Relaxed structures: Au2O3

In Au2O3, every O atom was replaced by S or Se. Each began in the structure of Au2O3, and the atoms and the lattice relaxed within its symmetry.

Au2S3 (Fdd2), relaxed in PBEsol (VASP):
{"group": "Fdd2", "cell": {"a": 11.443, "b": 14.121, "c": 4.984}, "sites": [["Au", "16b", 0.1165, 0.2044, 0.4992], ["S", "8a", 0, 0, 0.5816], ["S", "16b", 0.001, 0.1653, 0.1135]]}

Au2Se3 (Fdd2), relaxed in PBEsol (VASP):
{"group": "Fdd2", "cell": {"a": 11.671, "b": 14.408, "c": 5.401}, "sites": [["Au", "16b", 0.1178, 0.2036, 0.5002], ["Se", "8a", 0, 0, 0.5919], ["Se", "16b", 0.0112, 0.1654, 0.1074]]}
